Relaxed structures: C46H44N6O2

In C46H44N6O2, every O atom was replaced by S, Se or Te. Each began in the structure of C46H44N6O2, and the atoms and the lattice relaxed within its symmetry.

C46H44N6O2 (P-1), relaxed in rVV10:
{"group": "P-1", "cell": {"a": 10.092, "b": 10.146, "c": 10.387, "alpha": 61.27, "beta": 73.4, "gamma": 81.14}, "sites": [["C", "2i", 0.0086, 0.2817, 0.5218], ["C", "2i", 0.0313, 0.9153, 0.9673], ["C", "2i", 0.0514, 0.1672, 0.4797], ["C", "2i", 0.0873, 0.3167, 0.5916], ["C", "2i", 0.0903, 0.9822, 0.0374], ["C", "2i", 0.1643, 0.5567, 0.8354], ["C", "2i", 0.1731, 0.0855, 0.5115], ["C", "2i", 0.1813, 0.4197, 0.8302], ["C", "2i", 0.2045, 0.9688, 0.0937], ["C", "2i", 0.2101, 0.2349, 0.6226], ["C", "2i", 0.2304, 0.0581, 0.156], ["C", "2i", 0.232, 0.6849, 0.7141], ["C", "2i", 0.245, 0.6034, 0.1865], ["C", "2i", 0.2521, 0.1174, 0.583], ["C", "2i", 0.2653, 0.413, 0.7004], ["C", "2i", 0.2934, 0.461, 0.168], ["C", "2i", 0.315, 0.6775, 0.5844], ["C", "2i", 0.3257, 0.7435, 0.0595], ["C", "2i", 0.3312, 0.5417, 0.5771], ["C", "2i", 0.3531, 0.0072, 0.2007], ["C", "2i", 0.4039, 0.8846, 0.169], ["C", "2i", 0.43, 0.3957, 0.2129], ["C", "2i", 0.4774, 0.2106, 0.7967], ["H", "2i", 0.0086, 0.8577, 0.5777], ["H", "2i", 0.0528, 0.4062, 0.6235], ["H", "2i", 0.0873, 0.6558, 0.4998], ["H", "2i", 0.099, 0.5651, 0.9347], ["H", "2i", 0.1278, 0.3202, 0.9245], ["H", "2i", 0.1349, 0.6264, 0.1871], ["H", "2i", 0.1616, 0.1479, 0.166], ["H", "2i", 0.2074, 0.9963, 0.4789], ["H", "2i", 0.213, 0.3759, 0.2383], ["H", "2i", 0.2175, 0.7893, 0.7225], ["H", "2i", 0.2555, 0.5846, 0.2969], ["H", "2i", 0.2857, 0.787, 0.9584], ["H", "2i", 0.3028, 0.4864, 0.05], ["H", "2i", 0.3464, 0.0536, 0.6081], ["H", "2i", 0.3675, 0.7768, 0.4884], ["H", "2i", 0.3942, 0.5347, 0.476], ["H", "2i", 0.4036, 0.0494, 0.2524], ["H", "2i", 0.4201, 0.3666, 0.3317], ["H", "2i", 0.436, 0.717, 0.0285], ["H", "2i", 0.4567, 0.3064, 0.8212], ["H", "2i", 0.4614, 0.2925, 0.2015], ["H", "2i", 0.4842, 0.5257, 0.8569], ["N", "2i", 0.2892, 0.272, 0.6929], ["N", "2i", 0.3144, 0.8646, 0.1017], ["N", "2i", 0.3987, 0.1813, 0.7331], ["O", "2i", 0.0655, 0.8145, 0.9281]]}

C46H44N6S2 (P-1), relaxed in r2SCAN+D3(BJ):
{"group": "P-1", "cell": {"a": 9.709, "b": 9.974, "c": 10.673, "alpha": 112.33, "beta": 101.24, "gamma": 90.8}, "sites": [["C", "2i", 0.0085, 0.2125, 0.4943], ["C", "2i", 0.0302, 0.1113, 0.043], ["C", "2i", 0.0532, 0.36, 0.5474], ["C", "2i", 0.0877, 0.11, 0.4191], ["C", "2i", 0.092, 0.9813, 0.9632], ["C", "2i", 0.1783, 0.4045, 0.5229], ["C", "2i", 0.1978, 0.6519, 0.1996], ["C", "2i", 0.2077, 0.7911, 0.1998], ["C", "2i", 0.2103, 0.9388, 0.9069], ["C", "2i", 0.2139, 0.1554, 0.3963], ["C", "2i", 0.2426, 0.231, 0.8279], ["C", "2i", 0.2432, 0.7924, 0.8463], ["C", "2i", 0.2588, 0.3038, 0.4478], ["C", "2i", 0.2646, 0.6262, 0.3148], ["C", "2i", 0.2814, 0.9051, 0.3177], ["C", "2i", 0.2847, 0.3911, 0.8621], ["C", "2i", 0.3261, 0.1831, 0.9376], ["C", "2i", 0.3381, 0.7409, 0.4325], ["C", "2i", 0.3455, 0.881, 0.4348], ["C", "2i", 0.3657, 0.7936, 0.8001], ["C", "2i", 0.409, 0.9399, 0.8284], ["C", "2i", 0.425, 0.414, 0.8261], ["C", "2i", 0.4785, 0.0046, 0.212], ["H", "2i", 0.0078, 0.5602, 0.3924], ["H", "2i", 0.0511, 0.9955, 0.377], ["H", "2i", 0.0896, 0.8236, 0.4892], ["H", "2i", 0.1302, 0.2137, 0.824], ["H", "2i", 0.1376, 0.5635, 0.109], ["H", "2i", 0.157, 0.811, 0.1098], ["H", "2i", 0.1791, 0.6999, 0.8394], ["H", "2i", 0.2022, 0.4328, 0.8056], ["H", "2i", 0.2136, 0.5196, 0.564], ["H", "2i", 0.2578, 0.5169, 0.3128], ["H", "2i", 0.2607, 0.1638, 0.7253], ["H", "2i", 0.287, 0.2298, 0.0326], ["H", "2i", 0.29, 0.4536, 0.9724], ["H", "2i", 0.3559, 0.3377, 0.4286], ["H", "2i", 0.3889, 0.7232, 0.5239], ["H", "2i", 0.3988, 0.972, 0.5271], ["H", "2i", 0.4189, 0.3567, 0.7151], ["H", "2i", 0.421, 0.7022, 0.7501], ["H", "2i", 0.4376, 0.2212, 0.9629], ["H", "2i", 0.4553, 0.5291, 0.8536], ["H", "2i", 0.4675, 0.89, 0.1944], ["H", "2i", 0.4889, 0.6257, 0.1191], ["N", "2i", 0.2941, 0.0502, 0.3209], ["N", "2i", 0.3167, 0.026, 0.8956], ["N", "2i", 0.3952, 0.0958, 0.2741], ["S", "2i", 0.0725, 0.2892, 0.116]]}

C46H44N6Se2 (P-1), relaxed in r2SCAN+D3(BJ):
{"group": "P-1", "cell": {"a": 9.61, "b": 9.973, "c": 10.839, "alpha": 69.24, "beta": 77.72, "gamma": 88.89}, "sites": [["C", "2i", 0.0102, 0.2153, 0.5023], ["C", "2i", 0.029, 0.1089, 0.9584], ["C", "2i", 0.0553, 0.3599, 0.4491], ["C", "2i", 0.0898, 0.1138, 0.5775], ["C", "2i", 0.0926, 0.9814, 0.0367], ["C", "2i", 0.181, 0.4026, 0.4728], ["C", "2i", 0.2086, 0.6598, 0.7939], ["C", "2i", 0.212, 0.9393, 0.0926], ["C", "2i", 0.2165, 0.1573, 0.5998], ["C", "2i", 0.2169, 0.7985, 0.7943], ["C", "2i", 0.2409, 0.2348, 0.1717], ["C", "2i", 0.2477, 0.7944, 0.1508], ["C", "2i", 0.2618, 0.3028, 0.5476], ["C", "2i", 0.2716, 0.6308, 0.6789], ["C", "2i", 0.2818, 0.3935, 0.1357], ["C", "2i", 0.2862, 0.9084, 0.678], ["C", "2i", 0.3261, 0.1802, 0.0655], ["C", "2i", 0.3407, 0.7415, 0.5627], ["C", "2i", 0.3472, 0.8809, 0.5616], ["C", "2i", 0.3695, 0.7945, 0.1979], ["C", "2i", 0.4099, 0.9388, 0.1727], ["C", "2i", 0.4238, 0.4164, 0.1685], ["C", "2i", 0.4795, 0.0069, 0.7855], ["H", "2i", 0.0062, 0.561, 0.6104], ["H", "2i", 0.0529, 0.0016, 0.62], ["H", "2i", 0.0883, 0.8192, 0.5137], ["H", "2i", 0.1272, 0.2193, 0.1768], ["H", "2i", 0.1521, 0.5747, 0.8839], ["H", "2i", 0.1687, 0.8212, 0.8839], ["H", "2i", 0.1856, 0.7033, 0.1554], ["H", "2i", 0.1979, 0.4399, 0.1901], ["H", "2i", 0.2164, 0.5154, 0.4315], ["H", "2i", 0.2598, 0.1722, 0.2718], ["H", "2i", 0.2656, 0.5219, 0.6801], ["H", "2i", 0.2863, 0.4502, 0.028], ["H", "2i", 0.2878, 0.2253, 0.9723], ["H", "2i", 0.3596, 0.3352, 0.5662], ["H", "2i", 0.388, 0.7211, 0.4715], ["H", "2i", 0.3972, 0.9687, 0.4708], ["H", "2i", 0.4194, 0.3636, 0.2765], ["H", "2i", 0.4263, 0.7036, 0.2462], ["H", "2i", 0.4387, 0.2141, 0.0411], ["H", "2i", 0.4524, 0.5303, 0.141], ["H", "2i", 0.4707, 0.8932, 0.8015], ["H", "2i", 0.4884, 0.6262, 0.8858], ["N", "2i", 0.2967, 0.0529, 0.6753], ["N", "2i", 0.3168, 0.0247, 0.1063], ["N", "2i", 0.3955, 0.0978, 0.7236], ["Se", "2i", 0.0733, 0.2994, 0.8792]]}
